Relaxed structures: S

Hydrostatic pressure was applied to S. The atoms and the lattice relaxed at each pressure.

S (Cmme), at 2 GPa, relaxed in rev-vdW-DF2 (CP2K):
{"group": "Cmme", "cell": {"a": 3.862, "b": 9.33, "c": 4.851}, "sites": [["S", "8m", 0, 0.1481, 0.7968]]}

S (Cmme), at 4 GPa, relaxed in HSE06+D3 (VASP):
{"group": "Cmme", "cell": {"a": 3.749, "b": 9.16, "c": 4.79}, "sites": [["S", "8m", 0, 0.1488, 0.8039]]}

S (Cmme), at 4 GPa, relaxed in rVV10 (our DFT code):
{"group": "Cmme", "cell": {"a": 3.871, "b": 9.172, "c": 4.752}, "sites": [["S", "8m", 0, 0.1465, 0.7919]]}

S (Cmme), at 4 GPa, relaxed in r2SCAN+D3(BJ) (our DFT code):
{"group": "Cmme", "cell": {"a": 3.763, "b": 9.145, "c": 4.78}, "sites": [["S", "8m", 0, 0.1476, 0.7977]]}

S (Cmme), at 4 GPa, relaxed in LDA (GPAW):
{"group": "Cmme", "cell": {"a": 3.715, "b": 8.819, "c": 4.626}, "sites": [["S", "8m", 0, 0.1435, 0.7945]]}

S (Cmme), at 4 GPa, relaxed in rev-vdW-DF2 (CP2K):
{"group": "Cmme", "cell": {"a": 3.815, "b": 9.127, "c": 4.727}, "sites": [["S", "8m", 0, 0.146, 0.7919]]}

S (Cmme), at 8 GPa, relaxed in HSE06+D3 (VASP):
{"group": "Cmme", "cell": {"a": 3.677, "b": 8.839, "c": 4.594}, "sites": [["S", "8m", 0, 0.1455, 0.7964]]}

S (Cmme), at 8 GPa, relaxed in rVV10 (our DFT code):
{"group": "Cmme", "cell": {"a": 3.786, "b": 8.911, "c": 4.611}, "sites": [["S", "8m", 0, 0.1439, 0.7863]]}

S (Cmme), at 8 GPa, relaxed in r2SCAN+D3(BJ) (our DFT code):
{"group": "Cmme", "cell": {"a": 3.689, "b": 8.873, "c": 4.619}, "sites": [["S", "8m", 0, 0.1448, 0.7916]]}

S (Cmme), at 8 GPa, relaxed in LDA (GPAW):
{"group": "Cmme", "cell": {"a": 3.649, "b": 8.593, "c": 4.486}, "sites": [["S", "8m", 0, 0.141, 0.7884]]}

S (Cmme), at 8 GPa, relaxed in rev-vdW-DF2 (CP2K):
{"group": "Cmme", "cell": {"a": 3.737, "b": 8.86, "c": 4.576}, "sites": [["S", "8m", 0, 0.1432, 0.7859]]}
